Relaxed structures: Hf2Si2PI

In Hf2Si2PI, every Si atom was replaced by Ge or Sn. Each began in the structure of Hf2Si2PI, and the atoms and the lattice relaxed within its symmetry.

Hf2Ge2PI (P4mm), held on the lattice of Hf2Si2PI, relaxed in PBE:
{"group": "P4mm", "cell": {"a": 3.582, "c": 9.367}, "sites": [["Ge", "2c", 0, 0.5, 0.9924], ["Hf", "1a", 0, 0, 0.2188], ["Hf", "1b", 0.5, 0.5, 0.7532], ["I", "1b", 0.5, 0.5, 0.3817], ["P", "1a", 0, 0, 0.6616]]}
